Relaxed structures: HgS

The amount of Zn in HgS was varied, by putting it in place of one Hg atom in cells of 54, 32 and 16 atoms. In each cell the atoms and the lattice relaxed.

HgS (F-43m), relaxed in PBEsol+D3(BJ) (GPAW):
{"group": "F-43m", "cell": {"a": 5.84}, "sites": [["Hg", "4a", 0, 0, 0], ["S", "4d", 0.25, 0.25, 0.75]]}

HgS (F-43m), relaxed in PBEsol+D3 (SIESTA):
{"group": "F-43m", "cell": {"a": 5.855}, "sites": [["Hg", "4a", 0, 0, 0], ["S", "4d", 0.25, 0.25, 0.75]]}

Zn substituting for Hg in HgS (F-43m), 3.7% Zn, relaxed in r2SCAN (our DFT code):
{"group": "F-43m", "cell": {"a": 17.727}, "sites": [["Hg", "16e", 0.1666, 0.1666, 0.3334], ["Hg", "16e", 0.167, 0.167, 0.667], ["Hg", "24f", 0, 0, 0.3336], ["Hg", "48h", 0.0008, 0.1648, 0.8352], ["S", "4c", 0.25, 0.25, 0.25], ["S", "16e", 0.0772, 0.0772, 0.9228], ["S", "16e", 0.0835, 0.0835, 0.5835], ["S", "24g", 0.0823, 0.25, 0.75], ["S", "48h", 0.0832, 0.0832, 0.2499], ["Zn", "4a", 0, 0, 0]]}

Zn substituting for Hg in HgS (F-43m), 3.7% Zn, relaxed in PBEsol (our DFT code):
{"group": "F-43m", "cell": {"a": 17.575}, "sites": [["Hg", "16e", 0.1666, 0.1666, 0.3334], ["Hg", "16e", 0.167, 0.167, 0.667], ["Hg", "24f", 0, 0, 0.3335], ["Hg", "48h", 0.0007, 0.1649, 0.8351], ["S", "4c", 0.25, 0.25, 0.25], ["S", "16e", 0.0775, 0.0775, 0.9225], ["S", "16e", 0.0835, 0.0835, 0.5835], ["S", "24g", 0.0824, 0.25, 0.75], ["S", "48h", 0.0832, 0.0832, 0.2499], ["Zn", "4a", 0, 0, 0]]}

Zn substituting for Hg in HgS (F-43m), 3.7% Zn, relaxed in SOGGA (VASP):
{"group": "F-43m", "cell": {"a": 17.529}, "sites": [["Hg", "16e", 0.1666, 0.1666, 0.3334], ["Hg", "16e", 0.167, 0.167, 0.667], ["Hg", "24f", 0, 0, 0.3336], ["Hg", "48h", 0.0008, 0.1649, 0.8351], ["S", "4c", 0.25, 0.25, 0.25], ["S", "16e", 0.0775, 0.0775, 0.9225], ["S", "16e", 0.0835, 0.0835, 0.5835], ["S", "24g", 0.0823, 0.25, 0.75], ["S", "48h", 0.0832, 0.0832, 0.2499], ["Zn", "4a", 0, 0, 0]]}

Zn substituting for Hg in HgS (F-43m), 3.7% Zn, relaxed in r2SCAN+SOC (our DFT code):
{"group": "F-43m", "cell": {"a": 17.662}, "sites": [["Hg", "16e", 0.1666, 0.1666, 0.3334], ["Hg", "16e", 0.167, 0.167, 0.667], ["Hg", "24f", 0, 0, 0.3335], ["Hg", "48h", 0.0008, 0.1649, 0.8351], ["S", "4c", 0.25, 0.25, 0.25], ["S", "16e", 0.0775, 0.0775, 0.9225], ["S", "16e", 0.0835, 0.0835, 0.5835], ["S", "24g", 0.0824, 0.25, 0.75], ["S", "48h", 0.0832, 0.0832, 0.2499], ["Zn", "4a", 0, 0, 0]]}

Zn substituting for Hg in HgS (F-43m), 3.7% Zn, relaxed in HSE06 (our DFT code) (doubtful: differences from other cells or methods may come from unequal k-meshes, smearings or other settings):
{"group": "F-43m", "cell": {"a": 17.682}, "sites": [["Hg", "16e", 0.1666, 0.1666, 0.3334], ["Hg", "16e", 0.1673, 0.1673, 0.6673], ["Hg", "24f", 0, 0, 0.3339], ["Hg", "48h", 0.0004, 0.1649, 0.8351], ["S", "4c", 0.25, 0.25, 0.25], ["S", "16e", 0.0779, 0.0779, 0.9221], ["S", "16e", 0.0836, 0.0836, 0.5836], ["S", "24g", 0.0823, 0.25, 0.75], ["S", "48h", 0.0831, 0.0831, 0.2499], ["Zn", "4a", 0, 0, 0]]}

Zn substituting for Hg in HgS (F-43m), 3.7% Zn, relaxed in r2SCAN0 (our DFT code) (doubtful: differences from other cells or methods may come from unequal k-meshes, smearings or other settings):
{"group": "F-43m", "cell": {"a": 17.586}, "sites": [["Hg", "16e", 0.1666, 0.1666, 0.3334], ["Hg", "16e", 0.1673, 0.1673, 0.6673], ["Hg", "24f", 0, 0, 0.3339], ["Hg", "48h", 0.0006, 0.1649, 0.8351], ["S", "4c", 0.25, 0.25, 0.25], ["S", "16e", 0.0777, 0.0777, 0.9223], ["S", "16e", 0.0836, 0.0836, 0.5836], ["S", "24g", 0.0822, 0.25, 0.75], ["S", "48h", 0.0832, 0.0832, 0.2499], ["Zn", "4a", 0, 0, 0]]}

Zn substituting for Hg in HgS (F-43m), 3.7% Zn, relaxed in PBEsol+D3 (SIESTA):
{"group": "F-43m", "cell": {"a": 17.51}, "sites": [["Hg", "16e", 0.1666, 0.1666, 0.3334], ["Hg", "16e", 0.1672, 0.1672, 0.6672], ["Hg", "24f", 0, 0, 0.3336], ["Hg", "48h", 0.0008, 0.1649, 0.8351], ["S", "4c", 0.25, 0.25, 0.25], ["S", "16e", 0.0776, 0.0776, 0.9224], ["S", "16e", 0.0836, 0.0836, 0.5836], ["S", "24g", 0.0822, 0.25, 0.75], ["S", "48h", 0.0832, 0.0832, 0.2499], ["Zn", "4a", 0, 0, 0]]}

Zn substituting for Hg in HgS (F-43m), 6.25% Zn, relaxed in r2SCAN (our DFT code):
{"group": "I-43m", "cell": {"a": 11.785}, "sites": [["Hg", "6b", 0, 0, 0.5], ["Hg", "24g", 0.0009, 0.2468, 0.7532], ["S", "8c", 0.1155, 0.1155, 0.8845], ["S", "24g", 0.1241, 0.3736, 0.6264], ["Zn", "2a", 0, 0, 0]]}

Zn substituting for Hg in HgS (F-43m), 6.25% Zn, relaxed in PBEsol (our DFT code):
{"group": "I-43m", "cell": {"a": 11.684}, "sites": [["Hg", "6b", 0, 0, 0.5], ["Hg", "24g", 0.0006, 0.2469, 0.7531], ["S", "8c", 0.1159, 0.1159, 0.8841], ["S", "24g", 0.124, 0.3736, 0.6264], ["Zn", "2a", 0, 0, 0]]}

Zn substituting for Hg in HgS (F-43m), 6.25% Zn, relaxed in SOGGA (VASP):
{"group": "I-43m", "cell": {"a": 11.654}, "sites": [["Hg", "6b", 0, 0, 0.5], ["Hg", "24g", 0.0005, 0.2468, 0.7532], ["S", "8c", 0.1159, 0.1159, 0.8841], ["S", "24g", 0.124, 0.3736, 0.6264], ["Zn", "2a", 0, 0, 0]]}

Zn substituting for Hg in HgS (F-43m), 6.25% Zn, relaxed in r2SCAN+SOC (our DFT code):
{"group": "I-43m", "cell": {"a": 11.743}, "sites": [["Hg", "6b", 0, 0, 0.5], ["Hg", "24g", 0.0009, 0.247, 0.753], ["S", "8c", 0.1159, 0.1159, 0.8841], ["S", "24g", 0.1242, 0.3737, 0.6263], ["Zn", "2a", 0, 0, 0]]}

Zn substituting for Hg in HgS (F-43m), 6.25% Zn, relaxed in HSE06 (our DFT code) (doubtful: differences from other cells or methods may come from unequal k-meshes, smearings or other settings):
{"group": "I-43m", "cell": {"a": 11.776}, "sites": [["Hg", "6b", 0, 0, 0.5], ["Hg", "24g", 0.0003, 0.2471, 0.7529], ["S", "8c", 0.1166, 0.1166, 0.8834], ["S", "24g", 0.1241, 0.3737, 0.6263], ["Zn", "2a", 0, 0, 0]]}

Zn substituting for Hg in HgS (F-43m), 6.25% Zn, relaxed in r2SCAN0 (our DFT code) (doubtful: differences from other cells or methods may come from unequal k-meshes, smearings or other settings):
{"group": "I-43m", "cell": {"a": 11.71}, "sites": [["Hg", "6b", 0, 0, 0.5], ["Hg", "24g", 0.0008, 0.2471, 0.7529], ["S", "8c", 0.1163, 0.1163, 0.8837], ["S", "24g", 0.1242, 0.3737, 0.6263], ["Zn", "2a", 0, 0, 0]]}

Zn substituting for Hg in HgS (F-43m), 6.25% Zn, relaxed in PBEsol+D3 (SIESTA):
{"group": "I-43m", "cell": {"a": 11.642}, "sites": [["Hg", "6b", 0, 0, 0.5], ["Hg", "24g", 0.0004, 0.2466, 0.7534], ["S", "8c", 0.116, 0.116, 0.884], ["S", "24g", 0.1238, 0.3734, 0.6266], ["Zn", "2a", 0, 0, 0]]}

Zn substituting for Hg in HgS (F-43m), 12.5% Zn, relaxed in r2SCAN (our DFT code):
{"group": "F-43m", "cell": {"a": 11.718}, "sites": [["Hg", "4b", 0, 0, 0.5], ["Hg", "24g", 0.0024, 0.25, 0.75], ["S", "16e", 0.1174, 0.1174, 0.8826], ["S", "16e", 0.125, 0.125, 0.375], ["Zn", "4a", 0, 0, 0]]}

Zn substituting for Hg in HgS (F-43m), 12.5% Zn, relaxed in PBEsol (our DFT code):
{"group": "F-43m", "cell": {"a": 11.621}, "sites": [["Hg", "4b", 0, 0, 0.5], ["Hg", "24g", 0.0022, 0.25, 0.75], ["S", "16e", 0.1178, 0.1178, 0.8822], ["S", "16e", 0.125, 0.125, 0.375], ["Zn", "4a", 0, 0, 0]]}

Zn substituting for Hg in HgS (F-43m), 12.5% Zn, relaxed in SOGGA (VASP):
{"group": "F-43m", "cell": {"a": 11.591}, "sites": [["Hg", "4b", 0, 0, 0.5], ["Hg", "24g", 0.0023, 0.25, 0.75], ["S", "16e", 0.1177, 0.1177, 0.8823], ["S", "16e", 0.125, 0.125, 0.375], ["Zn", "4a", 0, 0, 0]]}

Zn substituting for Hg in HgS (F-43m), 12.5% Zn, relaxed in PBEsol+D3(BJ) (GPAW):
{"group": "F-43m", "cell": {"a": 11.543}, "sites": [["Hg", "4b", 0, 0, 0.5], ["Hg", "24g", 0.0028, 0.25, 0.75], ["S", "16e", 0.1173, 0.1173, 0.8827], ["S", "16e", 0.1251, 0.1251, 0.3749], ["Zn", "4a", 0, 0, 0]]}

Zn substituting for Hg in HgS (F-43m), 12.5% Zn, relaxed in r2SCAN+SOC (our DFT code):
{"group": "F-43m", "cell": {"a": 11.679}, "sites": [["Hg", "4b", 0, 0, 0.5], ["Hg", "24g", 0.0023, 0.25, 0.75], ["S", "16e", 0.1177, 0.1177, 0.8823], ["S", "16e", 0.125, 0.125, 0.375], ["Zn", "4a", 0, 0, 0]]}

Zn substituting for Hg in HgS (F-43m), 12.5% Zn, relaxed in HSE06 (our DFT code) (doubtful: differences from other cells or methods may come from unequal k-meshes, smearings or other settings):
{"group": "F-43m", "cell": {"a": 11.719}, "sites": [["Hg", "4b", 0, 0, 0.5], ["Hg", "24g", 0.0018, 0.25, 0.75], ["S", "16e", 0.1184, 0.1184, 0.8816], ["S", "16e", 0.1249, 0.1249, 0.3751], ["Zn", "4a", 0, 0, 0]]}

Zn substituting for Hg in HgS (F-43m), 12.5% Zn, relaxed in r2SCAN0 (our DFT code) (doubtful: differences from other cells or methods may come from unequal k-meshes, smearings or other settings):
{"group": "F-43m", "cell": {"a": 11.652}, "sites": [["Hg", "4b", 0, 0, 0.5], ["Hg", "24g", 0.0021, 0.25, 0.75], ["S", "16e", 0.1182, 0.1182, 0.8818], ["S", "16e", 0.125, 0.125, 0.375], ["Zn", "4a", 0, 0, 0]]}

Zn substituting for Hg in HgS (F-43m), 12.5% Zn, relaxed in PBEsol+D3 (SIESTA):
{"group": "F-43m", "cell": {"a": 11.582}, "sites": [["Hg", "4b", 0, 0, 0.5], ["Hg", "24g", 0.0025, 0.25, 0.75], ["S", "16e", 0.1179, 0.1179, 0.8821], ["S", "16e", 0.1251, 0.1251, 0.3749], ["Zn", "4a", 0, 0, 0]]}
